Relaxed structures: Cs4TiSnCl12

Hydrostatic pressure was applied to Cs4TiSnCl12. The atoms and the lattice relaxed at each pressure.

Cs4TiSnCl12 (P4/mmm), relaxed in PBEsol (VASP):
{"group": "P4/mmm", "cell": {"a": 7.259, "c": 10.25}, "sites": [["Cl", "2g", 0, 0, 0.2393], ["Cl", "2h", 0.5, 0.5, 0.2719], ["Cl", "4j", 0.2386, 0.2386, 0], ["Cl", "4k", 0.2718, 0.2718, 0.5], ["Cs", "4i", 0, 0.5, 0.253], ["Sn", "1a", 0, 0, 0], ["Ti", "1d", 0.5, 0.5, 0.5]]}

Cs4TiSnCl12 (P4/mmm), at 0.5 GPa, relaxed in PBEsol (VASP):
{"group": "P4/mmm", "cell": {"a": 7.171, "c": 10.115}, "sites": [["Cl", "2g", 0, 0, 0.2422], ["Cl", "2h", 0.5, 0.5, 0.2691], ["Cl", "4j", 0.2412, 0.2412, 0], ["Cl", "4k", 0.2692, 0.2692, 0.5], ["Cs", "4i", 0, 0.5, 0.2528], ["Sn", "1a", 0, 0, 0], ["Ti", "1d", 0.5, 0.5, 0.5]]}

Cs4TiSnCl12 (P4/mmm), at 1 GPa, relaxed in PBEsol (VASP):
{"group": "P4/mmm", "cell": {"a": 7.099, "c": 10.012}, "sites": [["Cl", "2g", 0, 0, 0.2445], ["Cl", "2h", 0.5, 0.5, 0.267], ["Cl", "4j", 0.2434, 0.2434, 0], ["Cl", "4k", 0.2672, 0.2672, 0.5], ["Cs", "4i", 0, 0.5, 0.2527], ["Sn", "1a", 0, 0, 0], ["Ti", "1d", 0.5, 0.5, 0.5]]}

Cs4TiSnCl12 (P4/mmm), at 2 GPa, relaxed in PBEsol (VASP):
{"group": "P4/mmm", "cell": {"a": 6.987, "c": 9.852}, "sites": [["Cl", "2g", 0, 0, 0.2479], ["Cl", "2h", 0.5, 0.5, 0.2637], ["Cl", "4j", 0.2468, 0.2468, 0], ["Cl", "4k", 0.2639, 0.2639, 0.5], ["Cs", "4i", 0, 0.5, 0.2525], ["Sn", "1a", 0, 0, 0], ["Ti", "1d", 0.5, 0.5, 0.5]]}
